Relaxed structures: InGaZnO4

In InGaZnO4, one In atom in 4 was replaced by Cd or Pb. All runs used one cell of 28 atoms, in which the atoms and the lattice relaxed.

InGaZnO4 (R3m), relaxed in PBE0:
{"group": "R3m", "cell": {"a": 3.309, "c": 25.789}, "sites": [["Ga", "3a", 0, 0, 0.4314], ["In", "3a", 0, 0, 0.2152], ["O", "3a", 0, 0, 0.0976], ["O", "3a", 0, 0, 0.3551], ["O", "3a", 0, 0, 0.5072], ["O", "3a", 0, 0, 0.9228], ["Zn", "3a", 0, 0, 0.9995]]}

Cd substituting for In in InGaZnO4 (R3m), 1 in 4, spin-polarized, relaxed in r2SCAN:
{"group": "R3m", "cell": {"a": 6.637, "c": 25.772}, "sites": [["Cd", "3a", 0, 0, 0.7845], ["Ga", "3a", 0, 0, 0.5687], ["Ga", "9b", 0.0002, 0.5001, 0.5684], ["In", "9b", 0.0006, 0.5003, 0.7847], ["O", "3a", 0, 0, 0.0763], ["O", "3a", 0, 0, 0.4937], ["O", "3a", 0, 0, 0.6458], ["O", "3a", 0, 0, 0.9022], ["O", "9b", 0.001, 0.5005, 0.645], ["O", "9b", 0.0127, 0.5064, 0.0756], ["O", "9b", 0.1671, 0.3342, 0.2376], ["O", "9b", 0.1721, 0.3441, 0.8269], ["Zn", "3a", 0, 0, 0.0004], ["Zn", "9b", 0.0007, 0.5003, 0.9999]]}

Cd substituting for In in InGaZnO4 (R3m), 1 in 4, spin-polarized, relaxed in PBEsol:
{"group": "R3m", "cell": {"a": 6.645, "c": 25.738}, "sites": [["Cd", "3a", 0, 0, 0.2157], ["Ga", "3a", 0, 0, 0.4313], ["Ga", "9b", 0.1668, 0.3336, 0.765], ["In", "9b", 0.1669, 0.3337, 0.5489], ["O", "3a", 0, 0, 0.0974], ["O", "3a", 0, 0, 0.354], ["O", "3a", 0, 0, 0.5065], ["O", "3a", 0, 0, 0.9238], ["O", "9b", 0.0007, 0.5003, 0.0955], ["O", "9b", 0.0099, 0.5049, 0.5067], ["O", "9b", 0.1671, 0.3342, 0.6881], ["O", "9b", 0.1724, 0.3449, 0.2578], ["Zn", "3a", 0, 0, 0.9998], ["Zn", "9b", 0.167, 0.3341, 0.3334]]}

Cd substituting for In in InGaZnO4 (R3m), 1 in 4, spin-polarized, relaxed in r2SCAN+rVV10:
{"group": "R3m", "cell": {"a": 6.619, "c": 25.712}, "sites": [["Cd", "3a", 0, 0, 0.7844], ["Ga", "3a", 0, 0, 0.5687], ["Ga", "9b", 0.0002, 0.5001, 0.5684], ["In", "9b", 0.0006, 0.5003, 0.7847], ["O", "3a", 0, 0, 0.0763], ["O", "3a", 0, 0, 0.4936], ["O", "3a", 0, 0, 0.6458], ["O", "3a", 0, 0, 0.9022], ["O", "9b", 0.001, 0.5005, 0.6451], ["O", "9b", 0.0124, 0.5062, 0.0756], ["O", "9b", 0.1671, 0.3342, 0.2376], ["O", "9b", 0.1719, 0.3438, 0.8269], ["Zn", "3a", 0, 0, 0.0004], ["Zn", "9b", 0.0006, 0.5003, 0]]}

Pb substituting for In in InGaZnO4 (R3m), 1 in 4, spin-polarized, relaxed in r2SCAN:
{"group": "R3m", "cell": {"a": 6.686, "c": 25.837}, "sites": [["Ga", "3a", 0, 0, 0.5696], ["Ga", "9b", 0.1668, 0.3336, 0.9026], ["In", "9b", 0.1669, 0.3337, 0.1183], ["O", "3a", 0, 0, 0.077], ["O", "3a", 0, 0, 0.4941], ["O", "3a", 0, 0, 0.6466], ["O", "3a", 0, 0, 0.9006], ["O", "9b", 0.0035, 0.5017, 0.6448], ["O", "9b", 0.0195, 0.5097, 0.0753], ["O", "9b", 0.1674, 0.3347, 0.2378], ["O", "9b", 0.1739, 0.3479, 0.8274], ["Pb", "3a", 0, 0, 0.7824], ["Zn", "3a", 0, 0, 0.0009], ["Zn", "9b", 0.0027, 0.5013, 0.9986]]}

Pb substituting for In in InGaZnO4 (R3m), 1 in 4, spin-polarized, relaxed in PBEsol:
{"group": "R3m", "cell": {"a": 6.693, "c": 25.826}, "sites": [["Ga", "3a", 0, 0, 0.4304], ["Ga", "9b", 0.0002, 0.5001, 0.4306], ["In", "9b", 0.0004, 0.5002, 0.2153], ["O", "3a", 0, 0, 0.0993], ["O", "3a", 0, 0, 0.3533], ["O", "3a", 0, 0, 0.5062], ["O", "3a", 0, 0, 0.9231], ["O", "9b", 0.0012, 0.5006, 0.0954], ["O", "9b", 0.0136, 0.5068, 0.5061], ["O", "9b", 0.1684, 0.3368, 0.6882], ["O", "9b", 0.1756, 0.3512, 0.2581], ["Pb", "3a", 0, 0, 0.2174], ["Zn", "3a", 0, 0, 0.9991], ["Zn", "9b", 0.1678, 0.3357, 0.3348]]}

Pb substituting for In in InGaZnO4 (R3m), 1 in 4, spin-polarized, relaxed in r2SCAN+rVV10:
{"group": "R3m", "cell": {"a": 6.668, "c": 25.772}, "sites": [["Ga", "3a", 0, 0, 0.4304], ["Ga", "9b", 0.0002, 0.5001, 0.4307], ["In", "9b", 0.0004, 0.5002, 0.2151], ["O", "3a", 0, 0, 0.0994], ["O", "3a", 0, 0, 0.3533], ["O", "3a", 0, 0, 0.5059], ["O", "3a", 0, 0, 0.923], ["O", "9b", 0.0014, 0.5007, 0.0956], ["O", "9b", 0.0143, 0.5071, 0.506], ["O", "9b", 0.1684, 0.3369, 0.6884], ["O", "9b", 0.1765, 0.353, 0.2581], ["Pb", "3a", 0, 0, 0.2177], ["Zn", "3a", 0, 0, 0.9991], ["Zn", "9b", 0.168, 0.336, 0.3347]]}
